Relaxed structures: Al2AsSb

In Al2AsSb, a fraction x of the As atoms was replaced by P. Every composition used one cell of 8 atoms with 2 of these sites, and the atoms and the lattice relaxed.

Al2PSb (Cm), relaxed in PBE (VASP):
{"group": "Cm", "cell": {"a": 13.693, "b": 4.143, "c": 7.189, "beta": 100.07}, "sites": [["Al", "2a", 0.0075, 0, 0.9806], ["Al", "2a", 0.2372, 0.5, 0.2214], ["Al", "2a", 0.2625, 0, 0.775], ["Al", "2a", 0.492, 0, 0.5245], ["P", "2a", 0.1854, 0, 0.0518], ["P", "2a", 0.4416, 0, 0.8257], ["Sb", "2a", 0.1895, 0.5, 0.5674], ["Sb", "2a", 0.4343, 0.5, 0.3037]]}
